Relaxed structures: YAgO3

Hydrostatic pressure was applied to YAgO3. The atoms and the lattice relaxed at each pressure.

YAgO3 (P63cm), unstable to distortion according to a learned potential, relaxed in PBE (VASP):
{"group": "P6_3cm", "cell": {"a": 6.486, "c": 11.565}, "sites": [["Ag", "6c", 0, 0.3324, 0.0012], ["O", "2a", 0, 0, 0.4715], ["O", "4b", "1/3", "2/3", 0.0272], ["O", "6c", 0, 0.3113, 0.174], ["O", "6c", 0, 0.3556, 0.8279], ["Y", "2a", 0, 0, 0.2722], ["Y", "4b", "1/3", "2/3", 0.2338]]}

YAgO3 (P63cm), unstable to distortion according to a learned potential, relaxed in SCAN (VASP):
{"group": "P6_3cm", "cell": {"a": 6.418, "c": 11.448}, "sites": [["Ag", "6c", 0, 0.3328, 0.0014], ["O", "2a", 0, 0, 0.4735], ["O", "4b", "1/3", "2/3", 0.0248], ["O", "6c", 0, 0.3107, 0.1732], ["O", "6c", 0, 0.3561, 0.8289], ["Y", "2a", 0, 0, 0.2725], ["Y", "4b", "1/3", "2/3", 0.2343]]}

YAgO3 (P63cm), at 4 GPa, relaxed in PBE (VASP):
{"group": "P6_3cm", "cell": {"a": 6.418, "c": 11.475}, "sites": [["Ag", "6c", 0, 0.3325, 0.0012], ["O", "2a", 0, 0, 0.4725], ["O", "4b", "1/3", "2/3", 0.0263], ["O", "6c", 0, 0.3103, 0.1741], ["O", "6c", 0, 0.3566, 0.8279], ["Y", "2a", 0, 0, 0.2724], ["Y", "4b", "1/3", "2/3", 0.2341]]}

YAgO3 (P63cm), at 8 GPa, relaxed in PBE (VASP):
{"group": "P6_3cm", "cell": {"a": 6.36, "c": 11.396}, "sites": [["Ag", "6c", 0, 0.3325, 0.0011], ["O", "2a", 0, 0, 0.4734], ["O", "4b", "1/3", "2/3", 0.0255], ["O", "6c", 0, 0.3095, 0.1741], ["O", "6c", 0, 0.3574, 0.8279], ["Y", "2a", 0, 0, 0.2728], ["Y", "4b", "1/3", "2/3", 0.2342]]}

YAgO3 (P63cm), at 16 GPa, relaxed in PBE (VASP):
{"group": "P6_3cm", "cell": {"a": 6.259, "c": 11.262}, "sites": [["Ag", "6c", 0, 0.3326, 0.0011], ["O", "2a", 0, 0, 0.4751], ["O", "4b", "1/3", "2/3", 0.0243], ["O", "6c", 0, 0.3078, 0.1741], ["O", "6c", 0, 0.3589, 0.8278], ["Y", "2a", 0, 0, 0.2739], ["Y", "4b", "1/3", "2/3", 0.2341]]}

YAgO3 (P63cm), at 16 GPa, relaxed in SCAN (VASP):
{"group": "P6_3cm", "cell": {"a": 6.228, "c": 11.154}, "sites": [["Ag", "6c", 0, 0.3328, 0.0011], ["O", "2a", 0, 0, 0.4765], ["O", "4b", "1/3", "2/3", 0.0227], ["O", "6c", 0, 0.3082, 0.1738], ["O", "6c", 0, 0.3586, 0.8284], ["Y", "2a", 0, 0, 0.2733], ["Y", "4b", "1/3", "2/3", 0.2348]]}
